Relaxed structures: HfZrCN

In HfZrCN, one Hf atom in 8 (next to 6 C) was replaced by Mo, Ta or W. All runs used one cell of 32 atoms, in which the atoms and the lattice relaxed.

HfZrCN (P3m1), relaxed in HISS:
{"group": "P3m1", "cell": {"a": 3.199, "c": 10.97}, "sites": [["C", "1a", 0, 0, 0.0011], ["C", "1a", 0, 0, 0.7472], ["Hf", "1b", "1/3", "2/3", 0.6301], ["Hf", "1c", "2/3", "1/3", 0.8741], ["N", "1a", 0, 0, 0.2548], ["N", "1a", 0, 0, 0.4975], ["Zr", "1b", "1/3", "2/3", 0.1199], ["Zr", "1c", "2/3", "1/3", 0.3754]]}

HfZrCN (P3m1), relaxed in HSE06:
{"group": "P3m1", "cell": {"a": 3.207, "c": 10.978}, "sites": [["C", "1a", 0, 0, 0.001], ["C", "1a", 0, 0, 0.7474], ["Hf", "1b", "1/3", "2/3", 0.6297], ["Hf", "1c", "2/3", "1/3", 0.8741], ["N", "1a", 0, 0, 0.2547], ["N", "1a", 0, 0, 0.4976], ["Zr", "1b", "1/3", "2/3", 0.1201], ["Zr", "1c", "2/3", "1/3", 0.3753]]}

Mo substituting for Hf (next to 6 C) in HfZrCN (P3m1), 1 in 8, relaxed in r2SCAN:
{"group": "P3m1", "cell": {"a": 6.4, "c": 10.952}, "sites": [["C", "1c", "2/3", "1/3", 0.253], ["C", "1c", "2/3", "1/3", 0.9994], ["C", "3d", 0.1632, 0.3263, 0.0044], ["C", "3d", 0.1635, 0.327, 0.2486], ["Hf", "1b", "1/3", "2/3", 0.3678], ["Hf", "3d", 0.3335, 0.1668, 0.3684], ["Hf", "3d", 0.5013, 0.0026, 0.1263], ["Mo", "1a", 0, 0, 0.1253], ["N", "1c", "2/3", "1/3", 0.5007], ["N", "1c", "2/3", "1/3", 0.7464], ["N", "3d", 0.167, 0.334, 0.7471], ["N", "3d", 0.167, 0.334, 0.4998], ["Zr", "1a", 0, 0, 0.6242], ["Zr", "1b", "1/3", "2/3", 0.8823], ["Zr", "3d", 0.0003, 0.5001, 0.6243], ["Zr", "3d", 0.3336, 0.1668, 0.8814]]}

Mo substituting for Hf (next to 6 C) in HfZrCN (P3m1), 1 in 8, relaxed in PBEsol:
{"group": "P3m1", "cell": {"a": 6.361, "c": 10.845}, "sites": [["C", "1c", "2/3", "1/3", 0.2523], ["C", "1c", "2/3", "1/3", 0.9998], ["C", "3d", 0.1626, 0.3252, 0.005], ["C", "3d", 0.1631, 0.3261, 0.2477], ["Hf", "1b", "1/3", "2/3", 0.368], ["Hf", "3d", 0.3333, 0.1666, 0.3694], ["Hf", "3d", 0.5013, 0.0027, 0.1263], ["Mo", "1a", 0, 0, 0.125], ["N", "1c", "2/3", "1/3", 0.5004], ["N", "1c", "2/3", "1/3", 0.7469], ["N", "3d", 0.1672, 0.3345, 0.4998], ["N", "3d", 0.1673, 0.3346, 0.7475], ["Zr", "1a", 0, 0, 0.6243], ["Zr", "1b", "1/3", "2/3", 0.8821], ["Zr", "3d", 0.0002, 0.5001, 0.6244], ["Zr", "3d", 0.3334, 0.1667, 0.8804]]}

Mo substituting for Hf (next to 6 C) in HfZrCN (P3m1), 1 in 8, relaxed in HISS:
{"group": "P3m1", "cell": {"a": 6.367, "c": 10.897}, "sites": [["C", "1c", "2/3", "1/3", 0.2537], ["C", "1c", "2/3", "1/3", 0.9979], ["C", "3d", 0.1629, 0.3257, 0.0038], ["C", "3d", 0.1632, 0.3264, 0.2482], ["Hf", "1b", "1/3", "2/3", 0.3676], ["Hf", "3d", 0.3334, 0.1667, 0.3683], ["Hf", "3d", 0.5015, 0.0031, 0.1259], ["Mo", "1a", 0, 0, 0.1247], ["N", "1c", "2/3", "1/3", 0.5021], ["N", "1c", "2/3", "1/3", 0.746], ["N", "3d", 0.1666, 0.3333, 0.7471], ["N", "3d", 0.1667, 0.3334, 0.5007], ["Zr", "1a", 0, 0, 0.6247], ["Zr", "1b", "1/3", "2/3", 0.8825], ["Zr", "3d", 0.0007, 0.5003, 0.6247], ["Zr", "3d", 0.3335, 0.1668, 0.8815]]}

Mo substituting for Hf (next to 6 C) in HfZrCN (P3m1), 1 in 8, relaxed in HSE06:
{"group": "P3m1", "cell": {"a": 6.383, "c": 10.905}, "sites": [["C", "1c", "2/3", "1/3", 0.2533], ["C", "1c", "2/3", "1/3", 0.9981], ["C", "3d", 0.1628, 0.3255, 0.004], ["C", "3d", 0.1632, 0.3263, 0.248], ["Hf", "1b", "1/3", "2/3", 0.3679], ["Hf", "3d", 0.3333, 0.1667, 0.3687], ["Hf", "3d", 0.5015, 0.0029, 0.1259], ["Mo", "1a", 0, 0, 0.1246], ["N", "1c", "2/3", "1/3", 0.5019], ["N", "1c", "2/3", "1/3", 0.7461], ["N", "3d", 0.1669, 0.3337, 0.7472], ["N", "3d", 0.1669, 0.3338, 0.5007], ["Zr", "1a", 0, 0, 0.6248], ["Zr", "1b", "1/3", "2/3", 0.8822], ["Zr", "3d", 0.0004, 0.5002, 0.6248], ["Zr", "3d", 0.3334, 0.1667, 0.8811]]}

Ta substituting for Hf (next to 6 C) in HfZrCN (P3m1), 1 in 8, relaxed in r2SCAN:
{"group": "P3m1", "cell": {"a": 6.412, "c": 10.973}, "sites": [["C", "1c", "2/3", "1/3", 0.2528], ["C", "1c", "2/3", "1/3", 0.9996], ["C", "3d", 0.1637, 0.3275, 0.0029], ["C", "3d", 0.164, 0.328, 0.2498], ["Hf", "1b", "1/3", "2/3", 0.3681], ["Hf", "3d", 0.3333, 0.1666, 0.3693], ["Hf", "3d", 0.501, 0.002, 0.1263], ["N", "1c", "2/3", "1/3", 0.5011], ["N", "1c", "2/3", "1/3", 0.7458], ["N", "3d", 0.1671, 0.3341, 0.5004], ["N", "3d", 0.1671, 0.3341, 0.7464], ["Ta", "1a", 0, 0, 0.126], ["Zr", "1a", 0, 0, 0.6242], ["Zr", "1b", "1/3", "2/3", 0.882], ["Zr", "3d", 0.0001, 0.5, 0.6242], ["Zr", "3d", 0.3333, 0.1666, 0.8808]]}

Ta substituting for Hf (next to 6 C) in HfZrCN (P3m1), 1 in 8, relaxed in PBEsol:
{"group": "P3m1", "cell": {"a": 6.374, "c": 10.867}, "sites": [["C", "1c", "2/3", "1/3", 0.2523], ["C", "1c", "2/3", "1/3", 0.9998], ["C", "3d", 0.1638, 0.3277, 0.0031], ["C", "3d", 0.164, 0.3281, 0.2492], ["Hf", "1b", "1/3", "2/3", 0.3687], ["Hf", "3d", 0.3332, 0.1666, 0.3702], ["Hf", "3d", 0.501, 0.002, 0.1263], ["N", "1c", "2/3", "1/3", 0.5009], ["N", "1c", "2/3", "1/3", 0.7462], ["N", "3d", 0.1671, 0.3342, 0.5002], ["N", "3d", 0.1671, 0.3342, 0.7467], ["Ta", "1a", 0, 0, 0.1262], ["Zr", "1a", 0, 0, 0.6242], ["Zr", "1b", "1/3", "2/3", 0.8815], ["Zr", "3d", 0.0001, 0.5001, 0.6243], ["Zr", "3d", 0.3331, 0.1666, 0.8801]]}

Ta substituting for Hf (next to 6 C) in HfZrCN (P3m1), 1 in 8, relaxed in HISS:
{"group": "P3m1", "cell": {"a": 6.38, "c": 10.927}, "sites": [["C", "1c", "2/3", "1/3", 0.2533], ["C", "1c", "2/3", "1/3", 0.9984], ["C", "3d", 0.1635, 0.3271, 0.0019], ["C", "3d", 0.1638, 0.3276, 0.25], ["Hf", "1b", "1/3", "2/3", 0.368], ["Hf", "3d", 0.3332, 0.1666, 0.3696], ["Hf", "3d", 0.5011, 0.0023, 0.1259], ["N", "1c", "2/3", "1/3", 0.5023], ["N", "1c", "2/3", "1/3", 0.7455], ["N", "3d", 0.167, 0.334, 0.7462], ["N", "3d", 0.1671, 0.3341, 0.5016], ["Ta", "1a", 0, 0, 0.1253], ["Zr", "1a", 0, 0, 0.6248], ["Zr", "1b", "1/3", "2/3", 0.8818], ["Zr", "3d", 0.0003, 0.5001, 0.6247], ["Zr", "3d", 0.3334, 0.1667, 0.8803]]}

Ta substituting for Hf (next to 6 C) in HfZrCN (P3m1), 1 in 8, relaxed in HSE06:
{"group": "P3m1", "cell": {"a": 6.396, "c": 10.934}, "sites": [["C", "1c", "2/3", "1/3", 0.2531], ["C", "1c", "2/3", "1/3", 0.9985], ["C", "3d", 0.1636, 0.3272, 0.002], ["C", "3d", 0.1639, 0.3278, 0.2498], ["Hf", "1b", "1/3", "2/3", 0.3684], ["Hf", "3d", 0.3332, 0.1666, 0.3699], ["Hf", "3d", 0.5011, 0.0022, 0.1259], ["N", "1c", "2/3", "1/3", 0.5022], ["N", "1c", "2/3", "1/3", 0.7456], ["N", "3d", 0.1671, 0.3341, 0.7463], ["N", "3d", 0.1671, 0.3342, 0.5015], ["Ta", "1a", 0, 0, 0.1254], ["Zr", "1a", 0, 0, 0.6248], ["Zr", "1b", "1/3", "2/3", 0.8815], ["Zr", "3d", 0.0002, 0.5001, 0.6248], ["Zr", "3d", 0.3333, 0.1666, 0.8801]]}

W substituting for Hf (next to 6 C) in HfZrCN (P3m1), 1 in 8, relaxed in r2SCAN:
{"group": "P3m1", "cell": {"a": 6.398, "c": 10.945}, "sites": [["C", "1c", "2/3", "1/3", 0.2531], ["C", "1c", "2/3", "1/3", 0.9993], ["C", "3d", 0.162, 0.3241, 0.0049], ["C", "3d", 0.1624, 0.3249, 0.248], ["Hf", "1b", "1/3", "2/3", 0.3673], ["Hf", "3d", 0.3335, 0.1667, 0.3688], ["Hf", "3d", 0.5016, 0.0032, 0.1263], ["N", "1c", "2/3", "1/3", 0.5008], ["N", "1c", "2/3", "1/3", 0.7463], ["N", "3d", 0.1673, 0.3345, 0.7473], ["N", "3d", 0.1673, 0.3345, 0.4996], ["W", "1a", 0, 0, 0.1253], ["Zr", "1a", 0, 0, 0.6242], ["Zr", "1b", "1/3", "2/3", 0.8828], ["Zr", "3d", 0, 0.5, 0.6243], ["Zr", "3d", 0.3335, 0.1668, 0.8811]]}

W substituting for Hf (next to 6 C) in HfZrCN (P3m1), 1 in 8, relaxed in PBEsol:
{"group": "P3m1", "cell": {"a": 6.36, "c": 10.843}, "sites": [["C", "1c", "2/3", "1/3", 0.2525], ["C", "1c", "2/3", "1/3", 0.9996], ["C", "3d", 0.1619, 0.3239, 0.0051], ["C", "3d", 0.1622, 0.3245, 0.2474], ["Hf", "1b", "1/3", "2/3", 0.3675], ["Hf", "3d", 0.3333, 0.1666, 0.3697], ["Hf", "3d", 0.5016, 0.0032, 0.1262], ["N", "1c", "2/3", "1/3", 0.5006], ["N", "1c", "2/3", "1/3", 0.7468], ["N", "3d", 0.1674, 0.3348, 0.4997], ["N", "3d", 0.1674, 0.3349, 0.7475], ["W", "1a", 0, 0, 0.1255], ["Zr", "1a", 0, 0, 0.6243], ["Zr", "1b", "1/3", "2/3", 0.8825], ["Zr", "3d", 0.0001, 0.5, 0.6243], ["Zr", "3d", 0.3333, 0.1666, 0.8802]]}

W substituting for Hf (next to 6 C) in HfZrCN (P3m1), 1 in 8, relaxed in HISS:
{"group": "P3m1", "cell": {"a": 6.366, "c": 10.89}, "sites": [["C", "1c", "2/3", "1/3", 0.2537], ["C", "1c", "2/3", "1/3", 0.9979], ["C", "3d", 0.1618, 0.3237, 0.0041], ["C", "3d", 0.1622, 0.3243, 0.2479], ["Hf", "1b", "1/3", "2/3", 0.3672], ["Hf", "3d", 0.3333, 0.1666, 0.3689], ["Hf", "3d", 0.5018, 0.0036, 0.1258], ["N", "1c", "2/3", "1/3", 0.5022], ["N", "1c", "2/3", "1/3", 0.746], ["N", "3d", 0.167, 0.334, 0.7472], ["N", "3d", 0.1671, 0.3342, 0.5007], ["W", "1a", 0, 0, 0.1248], ["Zr", "1a", 0, 0, 0.6248], ["Zr", "1b", "1/3", "2/3", 0.8827], ["Zr", "3d", 0.0003, 0.5001, 0.6247], ["Zr", "3d", 0.3334, 0.1667, 0.8809]]}

W substituting for Hf (next to 6 C) in HfZrCN (P3m1), 1 in 8, relaxed in HSE06:
{"group": "P3m1", "cell": {"a": 6.383, "c": 10.9}, "sites": [["C", "1c", "2/3", "1/3", 0.2534], ["C", "1c", "2/3", "1/3", 0.9981], ["C", "3d", 0.1618, 0.3237, 0.0042], ["C", "3d", 0.1622, 0.3245, 0.2477], ["Hf", "1b", "1/3", "2/3", 0.3675], ["Hf", "3d", 0.3333, 0.1666, 0.3692], ["Hf", "3d", 0.5017, 0.0034, 0.1259], ["N", "1c", "2/3", "1/3", 0.502], ["N", "1c", "2/3", "1/3", 0.746], ["N", "3d", 0.1672, 0.3343, 0.7472], ["N", "3d", 0.1672, 0.3344, 0.5006], ["W", "1a", 0, 0, 0.1247], ["Zr", "1a", 0, 0, 0.6248], ["Zr", "1b", "1/3", "2/3", 0.8825], ["Zr", "3d", 0.0001, 0.5001, 0.6248], ["Zr", "3d", 0.3334, 0.1667, 0.8807]]}
